Relaxed structures: Ga2BPAs2

Biaxial strain was applied to Ga2BPAs2 in the (001) plane. Positive strain is tensile. Indices refer to the conventional cell of the ordered crystal (Imm2). The atoms and the rest of the lattice relaxed, so that the only stress is the imposed one.

Ga2BPAs2 (Imm2), relaxed in HSE06 (VASP):
{"group": "Imm2", "cell": {"a": 3.688, "b": 11.241, "c": 5.364}, "sites": [["As", "4d", 0, 0.1499, 0.7782], ["B", "2a", 0, 0, 0.0059], ["Ga", "4d", 0, 0.3419, 0.9924], ["P", "2b", 0, 0.5, 0.703]]}

Ga2BPAs2 (Imm2), relaxed in r2SCAN+D3(BJ) (GPAW):
{"group": "Imm2", "cell": {"a": 3.685, "b": 11.221, "c": 5.354}, "sites": [["As", "4d", 0, 0.1501, 0.778], ["B", "2a", 0, 0, 0.0055], ["Ga", "4d", 0, 0.3416, 0.9927], ["P", "2b", 0, 0.5, 0.703]]}

Ga2BPAs2 (Imm2), relaxed in LDA (SIESTA):
{"group": "Imm2", "cell": {"a": 3.669, "b": 11.176, "c": 5.334}, "sites": [["As", "4d", 0, 0.15, 0.2219], ["B", "2a", 0, 0, 0.9919], ["Ga", "4d", 0, 0.3422, 0.0086], ["P", "2b", 0, 0.5, 0.297]]}

Ga2BPAs2 (Imm2), +1% biaxial strain in the (001) plane, relaxed in HSE06 (VASP):
{"group": "Imm2", "cell": {"a": 3.725, "b": 11.353, "c": 5.327}, "sites": [["As", "4d", 0, 0.1499, 0.778], ["B", "2a", 0, 0, 0.0051], ["Ga", "4d", 0, 0.3417, 0.9926], ["P", "2b", 0, 0.5, 0.7036]]}

Ga2BPAs2 (Imm2), +1% biaxial strain in the (001) plane, relaxed in PBEsol (Quantum ESPRESSO):
{"group": "Imm2", "cell": {"a": 3.715, "b": 11.326, "c": 5.313}, "sites": [["As", "4d", 0, 0.15, 0.7784], ["B", "2a", 0, 0, 0.0068], ["Ga", "4d", 0, 0.3421, 0.9919], ["P", "2b", 0, 0.5, 0.7026]]}

Ga2BPAs2 (Imm2), +1% biaxial strain in the (001) plane, relaxed in r2SCAN (VASP):
{"group": "Imm2", "cell": {"a": 3.734, "b": 11.356, "c": 5.323}, "sites": [["As", "4d", 0, 0.1504, 0.2228], ["B", "2a", 0, 0, 0.9951], ["Ga", "4d", 0, 0.3416, 0.0071], ["P", "2b", 0, 0.5, 0.295]]}

Ga2BPAs2 (Imm2), +1% biaxial strain in the (001) plane, relaxed in r2SCAN+D3(BJ) (GPAW):
{"group": "Imm2", "cell": {"a": 3.722, "b": 11.333, "c": 5.316}, "sites": [["As", "4d", 0, 0.1501, 0.7779], ["B", "2a", 0, 0, 0.0048], ["Ga", "4d", 0, 0.3413, 0.9929], ["P", "2b", 0, 0.5, 0.7036]]}

Ga2BPAs2 (Imm2), +1% biaxial strain in the (001) plane, relaxed in LDA (SIESTA):
{"group": "Imm2", "cell": {"a": 3.706, "b": 11.288, "c": 5.294}, "sites": [["As", "4d", 0, 0.15, 0.778], ["B", "2a", 0, 0, 0.0075], ["Ga", "4d", 0, 0.3419, 0.9915], ["P", "2b", 0, 0.5, 0.7035]]}

Ga2BPAs2 (Imm2), +2% biaxial strain in the (001) plane, relaxed in HSE06 (VASP):
{"group": "Imm2", "cell": {"a": 3.761, "b": 11.466, "c": 5.29}, "sites": [["As", "4d", 0, 0.1499, 0.2221], ["B", "2a", 0, 0, 0.9957], ["Ga", "4d", 0, 0.3415, 0.0071], ["P", "2b", 0, 0.5, 0.296]]}

Ga2BPAs2 (Imm2), +2% biaxial strain in the (001) plane, relaxed in PBEsol (Quantum ESPRESSO):
{"group": "Imm2", "cell": {"a": 3.751, "b": 11.438, "c": 5.275}, "sites": [["As", "4d", 0, 0.15, 0.7783], ["B", "2a", 0, 0, 0.0061], ["Ga", "4d", 0, 0.3419, 0.9921], ["P", "2b", 0, 0.5, 0.7031]]}

Ga2BPAs2 (Imm2), +2% biaxial strain in the (001) plane, relaxed in r2SCAN (VASP):
{"group": "Imm2", "cell": {"a": 3.771, "b": 11.468, "c": 5.286}, "sites": [["As", "4d", 0, 0.1504, 0.7771], ["B", "2a", 0, 0, 0.004], ["Ga", "4d", 0, 0.3415, 0.9932], ["P", "2b", 0, 0.5, 0.7054]]}

Ga2BPAs2 (Imm2), +2% biaxial strain in the (001) plane, relaxed in r2SCAN+D3(BJ) (GPAW):
{"group": "Imm2", "cell": {"a": 3.759, "b": 11.445, "c": 5.276}, "sites": [["As", "4d", 0, 0.1501, 0.7777], ["B", "2a", 0, 0, 0.004], ["Ga", "4d", 0, 0.3411, 0.9932], ["P", "2b", 0, 0.5, 0.7042]]}

Ga2BPAs2 (Imm2), +2% biaxial strain in the (001) plane, relaxed in LDA (SIESTA):
{"group": "Imm2", "cell": {"a": 3.743, "b": 11.4, "c": 5.254}, "sites": [["As", "4d", 0, 0.15, 0.2221], ["B", "2a", 0, 0, 0.9931], ["Ga", "4d", 0, 0.3416, 0.0082], ["P", "2b", 0, 0.5, 0.2961]]}

Ga2BPAs2 (Imm2), +3% biaxial strain in the (001) plane, relaxed in HSE06 (VASP):
{"group": "Imm2", "cell": {"a": 3.798, "b": 11.578, "c": 5.253}, "sites": [["As", "4d", 0, 0.1499, 0.2222], ["B", "2a", 0, 0, 0.9965], ["Ga", "4d", 0, 0.3413, 0.0068], ["P", "2b", 0, 0.5, 0.2955]]}

Ga2BPAs2 (Imm2), +3% biaxial strain in the (001) plane, relaxed in PBEsol (Quantum ESPRESSO):
{"group": "Imm2", "cell": {"a": 3.788, "b": 11.551, "c": 5.234}, "sites": [["As", "4d", 0, 0.15, 0.2217], ["B", "2a", 0, 0, 0.9947], ["Ga", "4d", 0, 0.3417, 0.0076], ["P", "2b", 0, 0.5, 0.2966]]}

Ga2BPAs2 (Imm2), +3% biaxial strain in the (001) plane, relaxed in r2SCAN (VASP):
{"group": "Imm2", "cell": {"a": 3.808, "b": 11.58, "c": 5.248}, "sites": [["As", "4d", 0, 0.1504, 0.223], ["B", "2a", 0, 0, 0.9968], ["Ga", "4d", 0, 0.3414, 0.0065], ["P", "2b", 0, 0.5, 0.2943]]}

Ga2BPAs2 (Imm2), +3% biaxial strain in the (001) plane, relaxed in r2SCAN+D3(BJ) (GPAW):
{"group": "Imm2", "cell": {"a": 3.796, "b": 11.557, "c": 5.237}, "sites": [["As", "4d", 0, 0.1501, 0.7776], ["B", "2a", 0, 0, 0.0031], ["Ga", "4d", 0, 0.3409, 0.9935], ["P", "2b", 0, 0.5, 0.7046]]}

Ga2BPAs2 (Imm2), +3% biaxial strain in the (001) plane, relaxed in LDA (SIESTA):
{"group": "Imm2", "cell": {"a": 3.779, "b": 11.512, "c": 5.213}, "sites": [["As", "4d", 0, 0.15, 0.7778], ["B", "2a", 0, 0, 0.0062], ["Ga", "4d", 0, 0.3414, 0.992], ["P", "2b", 0, 0.5, 0.7042]]}

Ga2BPAs2 (Imm2), +3% biaxial strain in the (001) plane, other dimensions held, relaxed in HSE06 (VASP):
{"group": "Imm2", "cell": {"a": 3.798, "b": 11.578, "c": 5.364}, "sites": [["As", "4d", 0, 0.1499, 0.7777], ["B", "2a", 0, 0, 0.0028], ["Ga", "4d", 0, 0.3417, 0.9938], ["P", "2b", 0, 0.5, 0.7043]]}

Ga2BPAs2 (Imm2), +3% biaxial strain in the (001) plane, other dimensions held, relaxed in PBEsol (Quantum ESPRESSO):
{"group": "Imm2", "cell": {"a": 3.788, "b": 11.551, "c": 5.354}, "sites": [["As", "4d", 0, 0.15, 0.7781], ["B", "2a", 0, 0, 0.0045], ["Ga", "4d", 0, 0.3421, 0.993], ["P", "2b", 0, 0.5, 0.7033]]}

Ga2BPAs2 (Imm2), +3% biaxial strain in the (001) plane, other dimensions held, relaxed in r2SCAN (VASP):
{"group": "Imm2", "cell": {"a": 3.808, "b": 11.58, "c": 5.36}, "sites": [["As", "4d", 0, 0.1504, 0.7769], ["B", "2a", 0, 0, 0.0025], ["Ga", "4d", 0, 0.3417, 0.994], ["P", "2b", 0, 0.5, 0.7057]]}

Ga2BPAs2 (Imm2), +3% biaxial strain in the (001) plane, other dimensions held, relaxed in r2SCAN+D3(BJ) (GPAW):
{"group": "Imm2", "cell": {"a": 3.796, "b": 11.557, "c": 5.354}, "sites": [["As", "4d", 0, 0.1502, 0.7774], ["B", "2a", 0, 0, 0.0024], ["Ga", "4d", 0, 0.3413, 0.9941], ["P", "2b", 0, 0.5, 0.7047]]}

Ga2BPAs2 (Imm2), +3% biaxial strain in the (001) plane, other dimensions held, relaxed in LDA (SIESTA):
{"group": "Imm2", "cell": {"a": 3.779, "b": 11.512, "c": 5.334}, "sites": [["As", "4d", 0, 0.1501, 0.7776], ["B", "2a", 0, 0, 0.0054], ["Ga", "4d", 0, 0.3418, 0.9926], ["P", "2b", 0, 0.5, 0.7042]]}
